Relaxed structures: Mo4S2Se3Te3

One point defect at a time was put into Mo4S2Se3Te3: Te vacancy (site 1 of 3); Te vacancy (site 3 of 3). The perfect cell has 36 atoms. Its lattice was held, and the atoms relaxed.

Mo4S2Se3Te3 (P3m1), relaxed in r2SCAN+rVV10:
{"group": "P3m1", "cell": {"a": 3.355, "c": 26.692}, "sites": [["Mo", "1a", 0, 0, 0.1226], ["Mo", "1a", 0, 0, 0.6297], ["Mo", "1c", "2/3", "1/3", 0.3705], ["Mo", "1c", "2/3", "1/3", 0.8739], ["S", "1a", 0, 0, 0.3155], ["S", "1a", 0, 0, 0.9296], ["Se", "1a", 0, 0, 0.812], ["Se", "1c", "2/3", "1/3", 0.5683], ["Se", "1c", "2/3", "1/3", 0.6912], ["Te", "1a", 0, 0, 0.4413], ["Te", "1c", "2/3", "1/3", 0.0526], ["Te", "1c", "2/3", "1/3", 0.1928]]}

Mo4S2Se3Te3 (P3m1), relaxed in rVV10:
{"group": "P3m1", "cell": {"a": 3.407, "c": 26.739}, "sites": [["Mo", "1a", 0, 0, 0.3701], ["Mo", "1a", 0, 0, 0.8775], ["Mo", "1b", "1/3", "2/3", 0.126], ["Mo", "1b", "1/3", "2/3", 0.6298], ["S", "1a", 0, 0, 0.0698], ["S", "1a", 0, 0, 0.6853], ["Se", "1a", 0, 0, 0.1888], ["Se", "1b", "1/3", "2/3", 0.3076], ["Se", "1b", "1/3", "2/3", 0.4325], ["Te", "1a", 0, 0, 0.5578], ["Te", "1b", "1/3", "2/3", 0.8063], ["Te", "1b", "1/3", "2/3", 0.9487]]}

A neutral Te vacancy (site 1 of 3) in Mo4S2Se3Te3 (P3m1), 36-atom cell, relaxed in r2SCAN+rVV10:
{"group": "P31m", "cell": {"a": 5.81, "c": 26.692}, "sites": [["Mo", "1a", 0, 0, 0.1259], ["Mo", "1a", 0, 0, 0.6308], ["Mo", "2b", "1/3", "2/3", 0.1259], ["Mo", "2b", "1/3", "2/3", 0.6307], ["Mo", "3c", 0, 0.3229, 0.8762], ["Mo", "3c", 0, 0.3333, 0.3707], ["S", "3c", 0, 0.3334, 0.0702], ["S", "3c", 0, 0.3334, 0.6857], ["Se", "1a", 0, 0, 0.3092], ["Se", "1a", 0, 0, 0.4322], ["Se", "2b", "1/3", "2/3", 0.3092], ["Se", "2b", "1/3", "2/3", 0.4322], ["Se", "3c", 0, 0.3333, 0.1877], ["Te", "1a", 0, 0, 0.9471], ["Te", "2b", "1/3", "2/3", 0.8062], ["Te", "2b", "1/3", "2/3", 0.9446], ["Te", "3c", 0, 0.3332, 0.5598]]}

A neutral Te vacancy (site 1 of 3) in Mo4S2Se3Te3 (P3m1), 36-atom cell, relaxed in rVV10:
{"group": "P31m", "cell": {"a": 5.901, "c": 26.739}, "sites": [["Mo", "1a", 0, 0, 0.1256], ["Mo", "1a", 0, 0, 0.6313], ["Mo", "2b", "1/3", "2/3", 0.1256], ["Mo", "2b", "1/3", "2/3", 0.6312], ["Mo", "3c", 0, 0.3188, 0.876], ["Mo", "3c", 0, 0.3333, 0.3704], ["S", "3c", 0, 0.3335, 0.0695], ["S", "3c", 0, 0.3335, 0.6867], ["Se", "1a", 0, 0, 0.3079], ["Se", "1a", 0, 0, 0.4328], ["Se", "2b", "1/3", "2/3", 0.3079], ["Se", "2b", "1/3", "2/3", 0.4329], ["Se", "3c", 0, 0.3333, 0.1885], ["Te", "1a", 0, 0, 0.9491], ["Te", "2b", "1/3", "2/3", 0.8053], ["Te", "2b", "1/3", "2/3", 0.9451], ["Te", "3c", 0, 0.3331, 0.5592]]}
